Relaxed structures: AuBiTe2O8

Hydrostatic pressure was applied to AuBiTe2O8. The atoms and the lattice relaxed at each pressure.

AuBiTe2O8 (P2), at 4 GPa, relaxed in PBEsol (VASP):
{"group": "P2", "cell": {"a": 5.211, "b": 5.92, "c": 5.243, "beta": 93.99}, "sites": [["Au", "1b", 0, 0.6807, 0.5], ["Bi", "1a", 0, 0.3487, 0], ["O", "2e", 0.2515, 0.6318, 0.8554], ["O", "2e", 0.2569, 0.3639, 0.3723], ["O", "2e", 0.2975, 0.0944, 0.8099], ["O", "2e", 0.3008, 0.8993, 0.3032], ["Te", "1c", 0.5, 0.8418, 0], ["Te", "1d", 0.5, 0.1501, 0.5]]}

AuBiTe2O8 (P2), at 8 GPa, relaxed in PBEsol (VASP):
{"group": "P2", "cell": {"a": 5.212, "b": 5.754, "c": 5.221, "beta": 94.34}, "sites": [["Au", "1b", 0, 0.6904, 0.5], ["Bi", "1a", 0, 0.3363, 0], ["O", "2e", 0.2519, 0.6218, 0.8555], ["O", "2e", 0.2574, 0.3765, 0.3715], ["O", "2e", 0.2976, 0.9005, 0.2995], ["O", "2e", 0.2977, 0.0921, 0.8058], ["Te", "1c", 0.5, 0.8349, 0], ["Te", "1d", 0.5, 0.1564, 0.5]]}

AuBiTe2O8 (P2), at 12 GPa, relaxed in PBEsol (VASP):
{"group": "P2", "cell": {"a": 5.207, "b": 5.57, "c": 5.225, "beta": 95.47}, "sites": [["Au", "1c", 0.5, 0.2953, 0], ["Bi", "1a", 0, 0.6811, 0], ["O", "2e", 0.1444, 0.3914, 0.749], ["O", "2e", 0.2025, 0.9109, 0.7019], ["O", "2e", 0.2918, 0.0966, 0.2938], ["O", "2e", 0.3677, 0.6082, 0.259], ["Te", "1b", 0, 0.1734, 0.5], ["Te", "1d", 0.5, 0.8362, 0.5]]}
